Relaxed structures: LaY2LuO6

Biaxial strain was applied to LaY2LuO6 in the (100) plane. Positive strain is tensile. Indices refer to the conventional cell of the ordered crystal (Cm). The atoms and the rest of the lattice relaxed, so that the only stress is the imposed one.

LaY2LuO6 (Cm), relaxed in PBE (VASP):
{"group": "Cm", "cell": {"a": 13.484, "b": 3.545, "c": 6.76, "beta": 116.25}, "sites": [["La", "2a", 0.1127, 0, 0.4691], ["Lu", "2a", 0.1076, 0.5, 0.9448], ["O", "2a", 0.0114, 0.5, 0.5793], ["O", "2a", 0.164, 0.5, 0.3019], ["O", "2a", 0.189, 0, 0.8856], ["O", "2a", 0.3092, 0, 0.6404], ["O", "2a", 0.3784, 0.5, 0.2085], ["O", "2a", 0.4861, 0.5, 0.9322], ["Y", "2a", 0.37, 0, 0.0054], ["Y", "2a", 0.3717, 0.5, 0.5328]]}

LaY2LuO6 (Cm), -0.75% biaxial strain in the (100) plane, relaxed in PBE (VASP):
{"group": "Cm", "cell": {"a": 13.549, "b": 3.518, "c": 6.709, "beta": 115.85}, "sites": [["La", "2a", 0.1136, 0, 0.4692], ["Lu", "2a", 0.107, 0.5, 0.9447], ["O", "2a", 0.0109, 0.5, 0.5778], ["O", "2a", 0.1654, 0.5, 0.3024], ["O", "2a", 0.1886, 0, 0.8846], ["O", "2a", 0.3093, 0, 0.6405], ["O", "2a", 0.3768, 0.5, 0.2076], ["O", "2a", 0.4867, 0.5, 0.9348], ["Y", "2a", 0.3691, 0, 0.0053], ["Y", "2a", 0.3725, 0.5, 0.5332]]}

LaY2LuO6 (Cm), +0.75% biaxial strain in the (100) plane, relaxed in PBE (VASP):
{"group": "Cm", "cell": {"a": 13.421, "b": 3.572, "c": 6.811, "beta": 116.65}, "sites": [["La", "2a", 0.1117, 0, 0.469], ["Lu", "2a", 0.1085, 0.5, 0.9449], ["O", "2a", 0.0118, 0.5, 0.5808], ["O", "2a", 0.1624, 0.5, 0.3013], ["O", "2a", 0.1894, 0, 0.8866], ["O", "2a", 0.3092, 0, 0.6404], ["O", "2a", 0.3795, 0.5, 0.2092], ["O", "2a", 0.4855, 0.5, 0.9298], ["Y", "2a", 0.3709, 0, 0.0054], ["Y", "2a", 0.371, 0.5, 0.5327]]}

LaY2LuO6 (Cm), +1.5% biaxial strain in the (100) plane, relaxed in PBE (VASP):
{"group": "Cm", "cell": {"a": 13.359, "b": 3.598, "c": 6.862, "beta": 117.06}, "sites": [["La", "2a", 0.1108, 0, 0.4689], ["Lu", "2a", 0.1095, 0.5, 0.9451], ["O", "2a", 0.0122, 0.5, 0.5823], ["O", "2a", 0.1608, 0.5, 0.3005], ["O", "2a", 0.1899, 0, 0.8874], ["O", "2a", 0.3092, 0, 0.6403], ["O", "2a", 0.3804, 0.5, 0.2096], ["O", "2a", 0.4849, 0.5, 0.9275], ["Y", "2a", 0.3703, 0.5, 0.5328], ["Y", "2a", 0.3719, 0, 0.0054]]}

LaY2LuO6 (Cm), +1.5% biaxial strain in the (100) plane, other dimensions held, relaxed in PBE (VASP):
{"group": "Cm", "cell": {"a": 13.523, "b": 3.598, "c": 6.862, "beta": 116.59}, "sites": [["La", "2a", 0.1123, 0, 0.4699], ["Lu", "2a", 0.1075, 0.5, 0.9439], ["O", "2a", 0.0127, 0.5, 0.5831], ["O", "2a", 0.1594, 0.5, 0.2992], ["O", "2a", 0.19, 0, 0.8891], ["O", "2a", 0.3092, 0, 0.6393], ["O", "2a", 0.382, 0.5, 0.2108], ["O", "2a", 0.4843, 0.5, 0.9246], ["Y", "2a", 0.3702, 0, 0.0051], ["Y", "2a", 0.3723, 0.5, 0.535]]}
